Relaxed structures: LaMn4Al8

In LaMn4Al8, every Al atom was replaced by Zn, Ga or In. Each began in the structure of LaMn4Al8, and the atoms and the lattice relaxed within its symmetry.

LaMn4Zn8 (I4/mmm), held on the lattice of LaMn4Al8, spin-polarized, relaxed in PBEsol (GPAW):
{"group": "I4/mmm", "cell": {"a": 8.847, "c": 5.142}, "sites": [["La", "2a", 0, 0, 0], ["Mn", "8f", 0.25, 0.25, 0.25], ["Zn", "8i", 0, 0.3452, 0], ["Zn", "8j", 0, 0.2381, 0.5]]}
